Relaxed structures: Sn2Si4C5Ge

Biaxial strain was applied to Sn2Si4C5Ge in the (0001) plane. Positive strain is tensile. Indices refer to the conventional cell of the ordered crystal (P3m1). The atoms and the rest of the lattice relaxed, so that the only stress is the imposed one.

Sn2Si4C5Ge (P3m1), relaxed in PBE (GPAW):
{"group": "P3m1", "cell": {"a": 3.38, "c": 17.0}, "sites": [["C", "1a", 0, 0, 0.4674], ["C", "1a", 0, 0, 0.7599], ["C", "1c", "2/3", "1/3", 0.3213], ["C", "1c", "2/3", "1/3", 0.6146], ["C", "1c", "2/3", "1/3", 0.9368], ["Ge", "1a", 0, 0, 0.1406], ["Si", "1a", 0, 0, 0.3553], ["Si", "1a", 0, 0, 0.6491], ["Si", "1c", "2/3", "1/3", 0.209], ["Si", "1c", "2/3", "1/3", 0.5021], ["Sn", "1a", 0, 0, 0.9856], ["Sn", "1c", "2/3", "1/3", 0.8083]]}

Sn2Si4C5Ge (P3m1), -1.5% biaxial strain in the (0001) plane, relaxed in PBE (GPAW):
{"group": "P3m1", "cell": {"a": 3.33, "c": 17.225}, "sites": [["C", "1a", 0, 0, 0.468], ["C", "1a", 0, 0, 0.7577], ["C", "1c", "2/3", "1/3", 0.3232], ["C", "1c", "2/3", "1/3", 0.614], ["C", "1c", "2/3", "1/3", 0.9341], ["Ge", "1a", 0, 0, 0.1391], ["Si", "1a", 0, 0, 0.3574], ["Si", "1a", 0, 0, 0.6489], ["Si", "1c", "2/3", "1/3", 0.2127], ["Si", "1c", "2/3", "1/3", 0.5032], ["Sn", "1a", 0, 0, 0.9842], ["Sn", "1c", "2/3", "1/3", 0.8075]]}

Sn2Si4C5Ge (P3m1), +1.5% biaxial strain in the (0001) plane, relaxed in PBE (GPAW):
{"group": "P3m1", "cell": {"a": 3.431, "c": 16.903}, "sites": [["C", "1a", 0, 0, 0.4675], ["C", "1a", 0, 0, 0.761], ["C", "1c", "2/3", "1/3", 0.3208], ["C", "1c", "2/3", "1/3", 0.615], ["C", "1c", "2/3", "1/3", 0.9376], ["Ge", "1a", 0, 0, 0.1412], ["Si", "1a", 0, 0, 0.3548], ["Si", "1a", 0, 0, 0.6492], ["Si", "1c", "2/3", "1/3", 0.2077], ["Si", "1c", "2/3", "1/3", 0.5019], ["Sn", "1a", 0, 0, 0.9853], ["Sn", "1c", "2/3", "1/3", 0.808]]}

Sn2Si4C5Ge (P3m1), +3% biaxial strain in the (0001) plane, relaxed in PBE (GPAW):
{"group": "P3m1", "cell": {"a": 3.482, "c": 16.837}, "sites": [["C", "1a", 0, 0, 0.4676], ["C", "1a", 0, 0, 0.7618], ["C", "1c", "2/3", "1/3", 0.3205], ["C", "1c", "2/3", "1/3", 0.6154], ["C", "1c", "2/3", "1/3", 0.9382], ["Ge", "1a", 0, 0, 0.1416], ["Si", "1a", 0, 0, 0.3545], ["Si", "1a", 0, 0, 0.6493], ["Si", "1c", "2/3", "1/3", 0.2068], ["Si", "1c", "2/3", "1/3", 0.5018], ["Sn", "1a", 0, 0, 0.9848], ["Sn", "1c", "2/3", "1/3", 0.8077]]}

Sn2Si4C5Ge (P3m1), +3% biaxial strain in the (0001) plane, other dimensions held, relaxed in PBE (GPAW):
{"group": "P3m1", "cell": {"a": 3.482, "c": 17.0}, "sites": [["C", "1a", 0, 0, 0.4674], ["C", "1a", 0, 0, 0.7613], ["C", "1c", "2/3", "1/3", 0.3204], ["C", "1c", "2/3", "1/3", 0.6151], ["C", "1c", "2/3", "1/3", 0.9378], ["Ge", "1a", 0, 0, 0.1419], ["Si", "1a", 0, 0, 0.3548], ["Si", "1a", 0, 0, 0.6495], ["Si", "1c", "2/3", "1/3", 0.2072], ["Si", "1c", "2/3", "1/3", 0.502], ["Sn", "1a", 0, 0, 0.9847], ["Sn", "1c", "2/3", "1/3", 0.8077]]}
